Relaxed structures: NaBa2Ni3O6

One point defect at a time was put into NaBa2Ni3O6: Ba vacancy (8-fold site); Ba vacancy (10-fold site); Na interstitial. The perfect cell has 24 atoms. Its lattice was held, and the atoms relaxed.

NaBa2Ni3O6 (Fmmm), spin-polarized, relaxed in r2SCAN:
{"group": "Fmmm", "cell": {"a": 8.296, "b": 11.201, "c": 14.324}, "sites": [["Ba", "8f", 0.25, 0.25, 0.25], ["Ba", "8h", 0, 0.2308, 0.5], ["Na", "8i", 0, 0, 0.1701], ["Ni", "8g", 0.198, 0, 0], ["Ni", "16n", 0.1517, 0, 0.357], ["O", "16m", 0, 0.1106, 0.3172], ["O", "32p", 0.2056, 0.1108, 0.0952]]}

NaBa2Ni3O6 (Fmmm), spin-polarized, relaxed in PBEsol:
{"group": "Fmmm", "cell": {"a": 8.22, "b": 11.031, "c": 14.365}, "sites": [["Ba", "8f", 0.25, 0.25, 0.25], ["Ba", "8h", 0, 0.2296, 0.5], ["Na", "8i", 0, 0, 0.1695], ["Ni", "8g", 0.1963, 0, 0], ["Ni", "16n", 0.1491, 0, 0.3567], ["O", "16m", 0, 0.113, 0.3144], ["O", "32p", 0.2081, 0.1119, 0.0945]]}

A neutral Ba vacancy (8-fold site) in NaBa2Ni3O6 (Fmmm), 24-atom cell, spin-polarized, relaxed in r2SCAN:
{"group": "F222", "cell": {"a": 8.296, "b": 11.201, "c": 14.324}, "sites": [["Ba", "4b", 0, 0, 0.5], ["Ba", "8i", 0.25, 0.0162, 0.25], ["Na", "8h", 0.25, 0.25, 0.5748], ["Ni", "8j", 0.0484, 0.25, 0.75], ["Ni", "16k", 0.099, 0.2445, 0.1117], ["O", "16k", 0.0448, 0.1373, 0.8403], ["O", "16k", 0.0477, 0.1433, 0.6527], ["O", "16k", 0.2428, 0.1422, 0.4267]]}

A neutral Ba vacancy (8-fold site) in NaBa2Ni3O6 (Fmmm), 24-atom cell, spin-polarized, relaxed in PBEsol:
{"group": "F222", "cell": {"a": 8.22, "b": 11.031, "c": 14.365}, "sites": [["Ba", "4d", 0.25, 0.25, 0.75], ["Ba", "8f", 0, 0.2326, 0.5], ["Na", "8g", 0, 0, 0.1752], ["Ni", "8e", 0.1966, 0, 0], ["Ni", "16k", 0.1487, 0.0054, 0.3612], ["O", "16k", 0.0075, 0.11, 0.679], ["O", "16k", 0.2038, 0.1082, 0.9033], ["O", "16k", 0.2078, 0.1137, 0.09]]}

A neutral Ba vacancy (10-fold site) in NaBa2Ni3O6 (Fmmm), 24-atom cell, spin-polarized, relaxed in r2SCAN:
23
Lattice="4.148 5.6007 0 -4.148 5.6007 0 4.148 0 7.1618" pbc="T T T"
Ni -2.375 5.588 0
Ni 2.375 5.588 0
Ba 0 8.218 0
O -2.232 6.802 1.34
O 2.232 6.802 1.338
O -2.447 4.403 1.393
O 2.447 4.403 1.394
Ni -1.193 5.543 2.101
Ni 1.194 5.543 2.101
Na 4.148 5.75 2.296
O 0 6.797 2.733
O -0.001 4.352 2.846
Ba 2.074 2.801 3.581
Ba 2.074 8.401 3.581
O 4.149 4.352 4.316
O 4.148 6.797 4.428
Na 0 5.75 4.866
Ni 2.954 5.543 5.061
Ni 5.341 5.543 5.061
O 1.701 4.403 5.768
O 6.595 4.403 5.769
O 1.916 6.802 5.824
O 6.38 6.802 5.822

A neutral Ba vacancy (10-fold site) in NaBa2Ni3O6 (Fmmm), 24-atom cell, spin-polarized, relaxed in PBEsol:
23
Lattice="4.1099 5.5156 0 -4.1099 5.5156 0 4.1099 0 7.1825" pbc="T T T"
Ni -2.349 5.5 0
Ni 2.349 5.5 0
Ba 0 8.085 0
O -2.21 6.718 1.337
O 2.211 6.718 1.336
O 2.426 4.319 1.394
O 1.683 9.834 1.393
Ni -1.186 5.456 2.106
Ni 1.186 5.456 2.106
Na 4.11 5.672 2.299
O 0 6.711 2.744
O -0.001 4.269 2.855
Ba 2.055 2.758 3.591
Ba 2.055 8.273 3.591
O 4.111 4.269 4.327
O 4.11 6.711 4.438
Na 0 5.672 4.883
Ni 2.924 5.456 5.076
Ni 5.296 5.456 5.076
O 1.684 4.319 5.789
O 1.899 6.718 5.847
O 6.32 6.718 5.845
O 2.426 9.834 5.789

A neutral Na interstitial in NaBa2Ni3O6 (Fmmm), 24-atom cell, spin-polarized, relaxed in r2SCAN:
25
Lattice="4.148 5.6007 0 -4.148 5.6007 0 4.148 0 7.1618" pbc="T T T"
Ba 0 3.197 0.078
Ni -2.596 5.729 0.099
Ni 2.596 5.729 0.099
O 1.734 1.432 1.419
O 2.414 7.032 1.419
O -2.435 4.534 1.5
O 2.435 4.534 1.5
Ni -1.254 5.788 2.167
Ni 1.254 5.788 2.167
Na 0 9.274 2.423
Na 4.148 6.056 2.481
O 0 7.062 2.726
O 0 4.537 2.764
Ba 1.899 2.895 3.782
Ba 2.249 8.496 3.782
O 4.148 4.383 4.562
O 4.148 6.9 4.588
Na 0 5.786 4.816
Ni 2.884 5.643 5.16
Ni 5.412 5.643 5.16
O 1.688 4.443 5.917
O 6.608 4.443 5.917
O 1.748 6.93 5.867
O 6.548 6.93 5.867
Ba 4.148 8.103 7.021

A neutral Na interstitial in NaBa2Ni3O6 (Fmmm), 24-atom cell, spin-polarized, relaxed in PBEsol:
25
Lattice="4.1099 5.5156 0 -4.1099 5.5156 0 4.1099 0 7.1825" pbc="T T T"
Ba 0 3.159 0.079
Ni -2.471 5.641 0.096
Ni 2.471 5.641 0.096
O 1.796 1.426 1.408
O 2.314 6.942 1.408
O -2.34 4.464 1.492
O 2.34 4.464 1.492
Ni -1.206 5.7 2.224
Ni 1.206 5.7 2.224
Na 0 9.142 2.33
Na 4.11 6.02 2.426
O 0 4.44 2.863
O 0 6.969 2.854
Ba 1.913 2.852 3.805
Ba 2.197 8.367 3.805
O 4.11 4.297 4.522
O 4.11 6.807 4.547
Na 0 5.684 4.9
Ni 2.869 5.551 5.147
Ni 5.351 5.551 5.147
O 1.708 4.355 5.948
O 6.512 4.355 5.948
O 1.763 6.835 5.889
O 6.457 6.835 5.889
Ba 4.11 7.938 6.981
